Orthorhombic CsKPdSe2 from first principles

The starting structure is a calculated one from the Open Quantum Materials Database.

Method
HSE06: hybrid DFT (our DFT code), gave the structure
r2SCAN: meta-GGA DFT (our DFT code), relaxed for itself
DD-RSH-CAM+SOC: dielectric-dependent hybrid DFT (our DFT code), at the HSE06 geometry
MACE-MPA-0: machine-learned potential, relaxed for itself

Computing times, on virtual CPUs of a shared AMD EPYC server
Method | k-points | One run
HSE06 (our DFT code) | 10×10×10 | 2 min on 16 CPUs
HSE06 (VASP) | 4×4×4 | not given
r2SCAN (our DFT code) | 10×10×10 | 3.1 min on 1 CPU
SCAN (GPAW) | 10×10×10 | not given
TASK (VASP) | 10×10×10 | not given
DD-RSH-CAM+SOC (our DFT code) | 6×6×6 | 8.4 min on 12 CPUs
MACE-MPA-0 | n/a | under 1 s on 1 CPU
One run is the wall time to compute the 5-atom cell from scratch, at fixed geometry with those k-points, plus any analysis of its bands, orbitals and charges, which differs between methods. One run of DD-RSH-CAM+SOC (our DFT code) leaves out the run for its permittivity. Semilocal runs correct the energies, forces and stresses of HSE06 (VASP) for a coarse k-mesh, and a single run's time leaves them out.

DD-RSH-CAM is a range-separated dielectric-dependent hybrid on PBE, with full exact exchange at short range and a share 1/ε∞ at long range. Its range is here the published mean, and isn't fitted. By the cell's electronic permittivity in r2SCAN, 1/ε∞ is 17.2%.

Structure
Orthorhombic, Imm2 (No. 44), with a = 3.821 Å, b = 7.761 Å, c = 10.289 Å
K 2a (0, 0, 0.6092)
Se 4d (0, 0.207, 0.3090)
Pd 2b (1/2, 0, 0.3089)
Cs 2a (0, 0, 0.9979)

Properties
Property | Method and value
Band gap (eV) | HSE06 gives 1.74, r2SCAN gives 1.07, DD-RSH-CAM+SOC gives 2.20
Formation energy (eV/atom) | HSE06 gives −1.027, r2SCAN gives −1.036, MACE-MPA-0 gives −0.888
Volume per atom (Å³) | HSE06 gives 30.51, r2SCAN gives 30.38, MACE-MPA-0 gives 31.41
Bulk modulus (GPa) | MACE-MPA-0 gives 25
Harmonic-mean electron mass (m_e) | HSE06 gives 0.659, r2SCAN gives 0.753
Harmonic-mean hole mass (m_e) | HSE06 gives 0.78, r2SCAN gives 1.10
Shear modulus (GPa) | MACE-MPA-0 gives 9

In HSE06 the gap is indirect; the valence edge is mainly Se p. Local-orbital LDA in the program SIESTA disagrees on the volume per atom, giving 27.92 Å³. TASK in the program VASP disagrees on the harmonic-mean electron mass, giving 0.954 m_e.

Stability
At 0 K, PBEsol in our DFT code finds no imaginary vibration at the zone centre.